Relaxed structures: Pt2BiSn

In Pt2BiSn, a fraction x of the Pt atoms was replaced by Au. Every composition used one cell of 8 atoms with 4 of these sites, and the atoms and the lattice relaxed.

PtAuBiSn (P3m1), relaxed in PBE:
{"group": "P3m1", "cell": {"a": 4.408, "c": 5.677}, "sites": [["Au", "1c", "2/3", "1/3", 0.7533], ["Bi", "1b", "1/3", "2/3", 0.4764], ["Pt", "1c", "2/3", "1/3", 0.2411], ["Sn", "1a", 0, 0, 0.0291]]}

Au2BiSn (P-6m2), relaxed in PBE:
{"group": "P-6m2", "cell": {"a": 4.544, "c": 5.658}, "sites": [["Au", "2i", "2/3", "1/3", 0.2452], ["Bi", "1d", "1/3", "2/3", 0.5], ["Sn", "1a", 0, 0, 0]]}
